Crystal record: Mg2MnFeO6 (P4/mmm)

This crystal was modelled from Ca2MnCoO6 (Pmm2; itself made from CaFeO3 by substitution) by replacing Co by Fe, then replacing Ca by Mg.

We optimised the atoms and lattice with plane-wave PBEsol in VASP, keeping the symmetry. For comparison we relaxed it with the machine-learned potential PET-OMat-S.

Computing times, on virtual CPUs of a shared server
Method | k-points | One run
PBEsol (VASP) | 8×6×6 | 3.4 min on 2 CPUs
PET-OMat-S | n/a | under 1 s on 1 CPU
One run is the wall time to compute the 10-atom cell from scratch, at fixed geometry with those k-points, plus any analysis of its bands, orbitals and charges, which differs between methods.

A machine-learned potential finds that this structure, once disturbed, distorts and gains at least 367 meV per atom. PBEsol often misses the gap of magnetic compounds like this one. The formation energy's elemental references include antiferromagnetic fcc Mn. Bulk Mg2MnFeO6 was computed with parallel spins. At its relaxed geometry under PBEsol, one antiparallel start ends about 70 meV per magnetic atom higher, and no other order was tried.

The crystal is tetragonal (P4/mmm). Its primitive cell in extended XYZ format, in Å:
10
Lattice="3.6662 0 0 0 5.1844 0 0 0 5.1844" pbc="T T T"
O 0 3.883 2.587
O 0 1.302 0.006
O 1.833 2.592 1.296
O 1.833 0 3.888
O 0 3.883 0.006
O 0 1.302 2.587
Mg 1.833 0 1.296
Mg 1.833 2.592 3.888
Mn 0 0 3.888
Fe 0 2.592 1.296

Formation energy (eV/atom): PBEsol gives −1.649
Spin moment per atom (μB): PBEsol gives 0.61
Volume per atom (Å³): PBEsol gives 9.85, PET-OMat-S gives 10.54
Bulk modulus (GPa): PET-OMat-S gives 151

It has no band gap in PBEsol, and the states at the Fermi level are mainly Fe d, Mn d and O p.

At 0 K, PET-OMat-S finds it unstable, with imaginary vibration at the zone centre (down to 322i cm⁻¹).